Relaxed structures: GaBNAs

A uniaxial stress strained GaBNAs along [11-20]. Positive strain is tensile. Indices refer to the conventional cell of the ordered crystal (P-6m2). The atoms and the rest of the lattice relaxed, so that the only stress is the imposed one.

GaBNAs (P-6m2), relaxed in LDA (Quantum ESPRESSO):
{"group": "P-6m2", "cell": {"a": 3.262, "c": 6.704}, "sites": [["As", "1c", "1/3", "2/3", 0], ["B", "1a", 0, 0, 0], ["Ga", "1d", "1/3", "2/3", 0.5], ["N", "1f", "2/3", "1/3", 0.5]]}

GaBNAs (P-6m2), relaxed in r2SCAN+D4 (VASP):
{"group": "P-6m2", "cell": {"a": 3.278, "c": 6.944}, "sites": [["As", "1c", "1/3", "2/3", 0], ["B", "1a", 0, 0, 0], ["Ga", "1d", "1/3", "2/3", 0.5], ["N", "1f", "2/3", "1/3", 0.5]]}

GaBNAs (P-6m2), -1% uniaxial strain along [11-20], relaxed in PBE+D3(BJ) (VASP):
{"group": "Amm2", "cell": {"a": 6.779, "b": 3.261, "c": 5.725}, "sites": [["As", "2a", 0, 0, 0.6675], ["B", "2a", 0, 0, 0.9994], ["Ga", "2b", 0.5, 0, 0.6658], ["N", "2b", 0.5, 0, 0.334]]}

GaBNAs (P-6m2), -1% uniaxial strain along [11-20], relaxed in LDA (CP2K):
{"group": "Amm2", "cell": {"a": 6.742, "b": 3.225, "c": 5.663}, "sites": [["As", "2a", 0, 0, 0.6677], ["B", "2a", 0, 0, 0.9996], ["Ga", "2b", 0.5, 0, 0.6655], ["N", "2b", 0.5, 0, 0.3338]]}

GaBNAs (P-6m2), +1% uniaxial strain along [11-20], relaxed in PBE+D3(BJ) (VASP):
{"group": "Amm2", "cell": {"a": 6.769, "b": 3.327, "c": 5.686}, "sites": [["As", "2a", 0, 0, 0.3341], ["B", "2a", 0, 0, 0.9993], ["Ga", "2b", 0.5, 0, 0.3325], ["N", "2b", 0.5, 0, 0.6674]]}

GaBNAs (P-6m2), +1% uniaxial strain along [11-20], relaxed in LDA (CP2K):
{"group": "Amm2", "cell": {"a": 6.725, "b": 3.291, "c": 5.624}, "sites": [["As", "2a", 0, 0, 0.3342], ["B", "2a", 0, 0, 0.9995], ["Ga", "2b", 0.5, 0, 0.3324], ["N", "2b", 0.5, 0, 0.6673]]}

GaBNAs (P-6m2), +2% uniaxial strain along [11-20], relaxed in PBE+D3(BJ) (VASP):
{"group": "Amm2", "cell": {"a": 6.762, "b": 3.36, "c": 5.667}, "sites": [["As", "2a", 0, 0, 0.3345], ["B", "2a", 0, 0, 0.9984], ["Ga", "2b", 0.5, 0, 0.3321], ["N", "2b", 0.5, 0, 0.6684]]}

GaBNAs (P-6m2), +2% uniaxial strain along [11-20], relaxed in LDA (Quantum ESPRESSO):
{"group": "Amm2", "cell": {"a": 6.687, "b": 3.327, "c": 5.609}, "sites": [["As", "2a", 0, 0, 0.3345], ["B", "2a", 0, 0, 0.9982], ["Ga", "2b", 0.5, 0, 0.3322], ["N", "2b", 0.5, 0, 0.6685]]}

GaBNAs (P-6m2), +2% uniaxial strain along [11-20], relaxed in r2SCAN+D4 (VASP):
{"group": "Amm2", "cell": {"a": 6.924, "b": 3.344, "c": 5.638}, "sites": [["As", "2a", 0, 0, 0.3355], ["B", "2a", 0, 0, 0.9993], ["Ga", "2b", 0.5, 0, 0.3311], ["N", "2b", 0.5, 0, 0.6675]]}

GaBNAs (P-6m2), +2% uniaxial strain along [11-20], other dimensions held, relaxed in PBE+D3(BJ) (VASP):
{"group": "Amm2", "cell": {"a": 6.778, "b": 3.36, "c": 5.705}, "sites": [["As", "2a", 0, 0, 0.3357], ["B", "2a", 0, 0, 0.0004], ["Ga", "2b", 0.5, 0, 0.3309], ["N", "2b", 0.5, 0, 0.6664]]}

GaBNAs (P-6m2), +2% uniaxial strain along [11-20], other dimensions held, relaxed in LDA (CP2K):
{"group": "Amm2", "cell": {"a": 6.734, "b": 3.323, "c": 5.643}, "sites": [["As", "2a", 0, 0, 0.3347], ["B", "2a", 0, 0, 0.9994], ["Ga", "2b", 0.5, 0, 0.3318], ["N", "2b", 0.5, 0, 0.6674]]}
